Relaxed structures from a DFT study of Al on Ge's site in GeTe (R3m)

They can include metastable forms and reference structures, such as a clean host or a free molecule. Learned potentials proposed many of the starting structures, and made any amorphous part.

A periodic cell (AlGe24Te25, charge +1), relaxed in HSE06:
50
Lattice="0 0 -10.8076 10.4285 6.0209 -3.6025 0 -12.0418 -3.6025" pbc="T T T"
Ge 8.302 -4.849 -14.447
Ge 10.399 -1.186 -14.439
Te 0.038 -9.649 -13.054
Te 8.473 4.888 -13.115
Te 2.095 -6.036 -12.971
Te 8.349 -2.419 -12.954
Te 6.3 1.23 -12.987
Te 6.247 -6.029 -12.945
Te 4.201 -2.412 -12.947
Ge 2.078 -3.616 -10.865
Ge 6.205 -3.607 -10.856
Ge 4.183 0 -10.88
Ge 8.327 -0.014 -10.857
Ge 4.132 -7.249 -10.839
Ge 10.408 -3.613 -10.841
Ge 6.227 3.593 -10.829
Ge 10.38 3.592 -10.844
Te 2.082 -1.162 -9.456
Te 0.025 -4.817 -9.353
Te 4.168 -4.801 -9.352
Te 6.251 -1.194 -9.368
Te 2.077 -8.441 -9.326
Te 8.386 -4.836 -9.328
Te 4.189 2.417 -9.347
Te 8.334 2.398 -9.341
Te 10.409 6.004 -9.324
Ge 6.251 -5.991 -7.269
Ge 8.335 -2.413 -7.264
Ge 8.398 4.847 -7.284
Ge 2.078 -6.018 -7.244
Ge 4.17 -2.443 -7.237
Ge 2.068 1.191 -7.215
Ge 6.218 1.181 -7.238
Ge 10.409 1.162 -7.25
Te 4.22 -7.207 -5.784
Te 6.271 -3.595 -5.752
Te 0.015 -7.205 -5.745
Te 2.083 -3.607 -5.749
Te 4.16 -0.009 -5.724
Te 8.358 -0.016 -5.748
Te 6.224 3.59 -5.717
Ge 4.357 2.514 -3.789
Al 0.087 -11.975 -3.715
Ge 2.094 -8.418 -3.681
Ge 4.151 -4.823 -3.653
Ge 8.363 2.385 -3.666
Ge 2.073 -1.224 -3.636
Ge 6.257 -1.214 -3.64
Te 0.008 -2.375 -2.128
Te 1.891 1.086 -2.016

A periodic cell (AlGe24Te25, net moment 1 μB), relaxed in HSE06:
50
Lattice="0 0 -10.8076 10.4285 6.0209 -3.6025 0 -12.0418 -3.6025" pbc="T T T"
Ge 8.323 -4.844 -14.466
Ge 10.401 -1.22 -14.464
Te 0.037 -9.671 -13.03
Te 2.1 -6.019 -12.968
Te 6.273 -6.019 -12.965
Te 8.365 -2.416 -12.955
Te 6.267 1.207 -12.963
Te 8.39 4.837 -13.012
Te 4.206 -2.417 -12.945
Ge 2.061 -3.62 -10.859
Ge 4.173 -0.005 -10.871
Ge 8.323 -0.014 -10.862
Ge 6.238 3.596 -10.854
Ge 10.398 3.602 -10.863
Ge 4.144 -7.25 -10.847
Ge 6.245 -3.634 -10.843
Ge 10.411 -3.623 -10.833
Te 0.018 -4.827 -9.362
Te 4.185 -4.805 -9.351
Te 2.083 -1.166 -9.428
Te 6.272 -1.201 -9.364
Te 4.201 2.416 -9.355
Te 8.358 2.414 -9.36
Te 2.097 -8.432 -9.343
Te 8.403 -4.842 -9.293
Ge 6.232 -6.039 -7.264
Ge 4.15 -2.435 -7.259
Ge 8.331 -2.437 -7.257
Ge 2.067 -6.028 -7.249
Ge 2.062 1.181 -7.247
Ge 6.23 1.179 -7.244
Ge 10.407 1.193 -7.241
Ge 8.314 4.794 -7.24
Te 4.187 -7.229 -5.757
Te 2.095 -3.602 -5.751
Te 6.264 -3.604 -5.761
Te 0.018 -7.202 -5.737
Te 0.011 0 -5.747
Te 4.183 -0.001 -5.74
Te 8.366 -0.003 -5.747
Te 6.255 3.603 -5.736
Ge 2.087 -8.435 -3.667
Ge 4.154 -4.838 -3.66
Ge 4.145 2.387 -3.655
Ge 8.32 2.384 -3.659
Al 10.426 6.009 -3.701
Ge 2.072 -1.225 -3.633
Ge 6.248 -1.231 -3.646
Te 0.014 -2.356 -2.095
Te 2.051 1.177 -2.104

A periodic cell (AlGe24Te25, charge -1), relaxed in HSE06:
50
Lattice="0 0 -10.8076 10.4285 6.0209 -3.6025 0 -12.0418 -3.6025" pbc="T T T"
Ge 8.329 -4.819 -14.491
Ge 10.408 -1.26 -14.494
Te 0.025 -9.662 -12.977
Te 2.1 -5.99 -12.956
Te 6.279 -6.007 -12.964
Te 8.363 -2.405 -12.957
Te 6.263 1.215 -12.955
Te 8.352 4.817 -12.952
Te 4.206 -2.409 -12.947
Ge 4.148 -7.231 -10.867
Ge 8.33 -0.014 -10.861
Ge 6.273 3.618 -10.896
Ge 10.423 3.601 -10.887
Ge 8.319 -7.237 -10.831
Ge 6.28 -3.658 -10.847
Ge 2.068 -3.622 -10.848
Ge 10.407 -3.615 -10.834
Ge 4.162 -0.012 -10.847
Te 2.107 -8.424 -9.362
Te 0.021 -4.83 -9.366
Te 4.196 -4.811 -9.361
Te 2.08 -1.179 -9.375
Te 6.294 -1.211 -9.354
Te 4.201 2.416 -9.359
Te 8.37 2.416 -9.362
Te 8.403 -4.832 -9.294
Ge 2.067 -6.033 -7.261
Ge 6.246 -6.044 -7.251
Ge 4.117 -2.401 -7.293
Ge 2.07 1.191 -7.277
Ge 6.246 1.181 -7.262
Ge 8.327 -2.423 -7.242
Ge 10.401 1.247 -7.243
Te 2.104 -3.608 -5.755
Te 6.261 -3.596 -5.762
Te 0.024 0.009 -5.764
Te 4.193 0.007 -5.756
Te 8.368 0.016 -5.755
Te 0.023 -7.201 -5.742
Te 4.187 -7.23 -5.748
Te 6.27 3.615 -5.746
Ge 4.152 -4.829 -3.657
Ge 6.239 -1.222 -3.658
Al 10.419 6.011 -3.738
Ge 2.076 -8.438 -3.637
Ge 2.07 -1.22 -3.631
Ge 4.117 2.376 -3.64
Ge 8.321 2.408 -3.649
Te 0.018 -2.352 -2.091
Te 2.08 1.197 -2.107

A periodic cell (AlGe24Te25, charge +1), relaxed in DD-RSH-CAM:
50
Lattice="0 0 -10.8076 10.4285 6.0209 -3.6025 0 -12.0418 -3.6025" pbc="T T T"
Ge 8.301 -4.851 -14.462
Ge 10.399 -1.186 -14.455
Te 8.472 4.887 -13.093
Te 0.04 -9.654 -13.041
Te 2.096 -6.034 -12.957
Te 6.293 1.228 -12.971
Te 6.246 -6.029 -12.933
Te 4.201 -2.412 -12.933
Te 8.351 -2.423 -12.941
Ge 4.134 -7.249 -10.855
Ge 2.077 -3.613 -10.877
Ge 6.208 -3.608 -10.87
Ge 10.411 -3.612 -10.853
Ge 4.183 -0.002 -10.891
Ge 8.327 -0.015 -10.874
Ge 10.378 3.593 -10.859
Ge 6.224 3.591 -10.84
Te 2.08 -1.159 -9.443
Te 6.253 -1.195 -9.354
Te 2.076 -8.442 -9.312
Te 0.026 -4.818 -9.339
Te 4.17 -4.803 -9.337
Te 8.379 -4.836 -9.311
Te 4.188 2.416 -9.334
Te 8.333 2.397 -9.329
Te 10.413 6.006 -9.313
Ge 2.079 -6.018 -7.257
Ge 6.251 -5.993 -7.278
Ge 4.17 -2.443 -7.253
Ge 8.338 -2.416 -7.276
Ge 6.219 1.182 -7.254
Ge 10.411 1.164 -7.263
Ge 8.399 4.848 -7.304
Ge 2.068 1.191 -7.233
Te 4.215 -7.211 -5.767
Te 0.015 -7.204 -5.732
Te 2.081 -3.603 -5.737
Te 6.271 -3.594 -5.738
Te 4.158 -0.009 -5.71
Te 8.357 -0.013 -5.733
Te 6.232 3.595 -5.706
Ge 4.348 2.509 -3.806
Al 0.08 -11.979 -3.731
Ge 2.093 -8.417 -3.693
Ge 4.15 -4.823 -3.67
Ge 6.257 -1.213 -3.653
Ge 8.361 2.386 -3.675
Ge 2.074 -1.222 -3.648
Te 0.005 -2.38 -2.11
Te 1.91 1.097 -2.004

A periodic cell (AlGe24Te25, net moment 1 μB), relaxed in DD-RSH-CAM:
50
Lattice="0 0 -10.8076 10.4285 6.0209 -3.6025 0 -12.0418 -3.6025" pbc="T T T"
Ge 8.324 -4.843 -14.477
Ge 10.401 -1.22 -14.475
Te 0.037 -9.671 -13.019
Te 2.099 -6.02 -12.957
Te 6.272 -6.019 -12.954
Te 6.267 1.206 -12.952
Te 8.389 4.836 -13.001
Te 4.205 -2.417 -12.934
Te 8.364 -2.417 -12.944
Ge 4.145 -7.249 -10.858
Ge 2.062 -3.619 -10.87
Ge 6.246 -3.633 -10.854
Ge 4.174 -0.005 -10.882
Ge 8.324 -0.013 -10.873
Ge 6.239 3.596 -10.865
Ge 10.399 3.602 -10.874
Ge 10.412 -3.623 -10.844
Te 0.018 -4.828 -9.351
Te 2.082 -1.166 -9.417
Te 6.271 -1.202 -9.353
Te 2.096 -8.433 -9.332
Te 4.184 -4.806 -9.34
Te 8.402 -4.842 -9.283
Te 4.2 2.416 -9.344
Te 8.357 2.413 -9.349
Ge 2.068 -6.027 -7.26
Ge 6.233 -6.039 -7.275
Ge 4.151 -2.435 -7.27
Ge 8.331 -2.437 -7.268
Ge 2.062 1.181 -7.259
Ge 6.231 1.18 -7.255
Ge 10.408 1.194 -7.252
Ge 8.315 4.794 -7.251
Te 0.017 -7.202 -5.726
Te 4.187 -7.229 -5.746
Te 2.094 -3.603 -5.74
Te 6.263 -3.604 -5.75
Te 0.01 0 -5.736
Te 4.182 -0.002 -5.729
Te 8.366 -0.004 -5.736
Te 6.255 3.603 -5.725
Ge 2.088 -8.434 -3.678
Ge 4.154 -4.837 -3.671
Ge 6.249 -1.23 -3.657
Ge 4.145 2.387 -3.666
Ge 8.321 2.384 -3.67
Al 10.427 6.01 -3.712
Ge 2.073 -1.225 -3.644
Te 0.013 -2.357 -2.083
Te 2.05 1.176 -2.093

A periodic cell (AlGe24Te25, charge -1), relaxed in DD-RSH-CAM:
50
Lattice="0 0 -10.8076 10.4285 6.0209 -3.6025 0 -12.0418 -3.6025" pbc="T T T"
Ge 8.33 -4.818 -14.502
Ge 10.409 -1.26 -14.505
Te 0.024 -9.663 -12.966
Te 6.278 -6.008 -12.953
Te 2.099 -5.99 -12.944
Te 4.205 -2.41 -12.936
Te 8.362 -2.405 -12.946
Te 6.262 1.214 -12.944
Te 8.351 4.817 -12.941
Ge 4.149 -7.231 -10.878
Ge 6.281 -3.657 -10.858
Ge 2.068 -3.622 -10.859
Ge 4.162 -0.012 -10.858
Ge 8.331 -0.013 -10.872
Ge 6.274 3.618 -10.907
Ge 10.424 3.602 -10.898
Ge 8.319 -7.236 -10.842
Ge 10.408 -3.615 -10.846
Te 2.107 -8.425 -9.35
Te 0.02 -4.83 -9.355
Te 2.079 -1.179 -9.364
Te 8.369 2.415 -9.351
Te 4.196 -4.812 -9.35
Te 8.402 -4.832 -9.283
Te 6.293 -1.212 -9.343
Te 4.2 2.415 -9.348
Ge 2.067 -6.032 -7.272
Ge 6.247 -6.043 -7.262
Ge 4.118 -2.4 -7.304
Ge 8.327 -2.423 -7.253
Ge 2.071 1.191 -7.288
Ge 6.247 1.182 -7.273
Ge 10.402 1.247 -7.254
Te 6.26 -3.597 -5.751
Te 0.023 0.008 -5.753
Te 0.022 -7.201 -5.731
Te 4.187 -7.23 -5.737
Te 2.103 -3.608 -5.744
Te 4.192 0.006 -5.745
Te 8.367 0.015 -5.744
Te 6.269 3.615 -5.735
Ge 4.153 -4.829 -3.668
Ge 6.239 -1.221 -3.669
Ge 4.118 2.376 -3.651
Ge 8.321 2.408 -3.66
Al 10.42 6.012 -3.749
Ge 2.077 -8.437 -3.648
Ge 2.071 -1.22 -3.642
Te 0.017 -2.353 -2.08
Te 2.079 1.196 -2.096
